Crystal record: Hf3TiRh4As4 (P-43m)

Hf3TiRh4As4 was modelled from TiRhAs (F-43m) by replacing 75% of the Ti by Hf in an ordered pattern.

How was it computed?
The geometry is from HSE06 (420 eV cutoff) under symmetry constraints. Values from r2SCAN, the machine-learned potential PET-OMAD-S and r2SCAN+rVV10 follow a separate relaxation.

Computing times, on virtual CPUs of a shared AMD EPYC server
Method | k-points | One run
HSE06 | 4×4×4 | 55 s on 4 CPUs
r2SCAN | 4×4×4 | 36 s on 1 CPU
r2SCAN+rVV10 | 4×4×4 | 23 s on 1 CPU
PET-OMAD-S | n/a | under 1 s on 1 CPU
One run is the wall time to compute the 12-atom cell from scratch, at fixed geometry with those k-points, plus any analysis of its bands, orbitals and charges, which differs between methods.

Where are the atoms?
The crystal is cubic (P-43m). Its primitive cell in fractional coordinates:
a, b, c = 5.983, 5.983, 5.983 Å; α, β, γ = 90°, 90°, 90°
Hf 0 0 0
Hf 0.5 0 0.5
Hf 0.5 0.5 0
Ti 0 0.5 0.5
As 0.5 0.5 0.5
As 0.5 0 0
As 0 0.5 0
As 0 0 0.5
Rh 0.2445 0.7445 0.7445
Rh 0.2445 0.2555 0.2555
Rh 0.7555 0.7445 0.2555
Rh 0.7555 0.2555 0.7445

What does the calculation predict?
Property | HSE06 | r2SCAN | PET-OMAD-S | r2SCAN+rVV10
Band gap (eV) | 1.38 | 1.01 | n/a | 1.06
Formation energy (eV/atom) | −1.201 | −1.057 | −0.942 | −1.049
Volume per atom (Å³) | 17.84 | 18.00 | 17.74 | 17.84
Bulk modulus (GPa) | n/a | n/a | 163 | n/a
Harmonic-mean electron mass (m_e) | n/a | 0.423 | n/a | 0.489
Harmonic-mean hole mass (m_e) | n/a | 0.33 | n/a | 0.33

In HSE06 the gap is direct in this ordered cell.

What is known of its stability?
At 0 K, HSE06 finds no imaginary vibration at the zone centre. Its HSE06 energy of mixing from TiRhAs and HfRhAs in the F-43m structure is +7 meV/atom.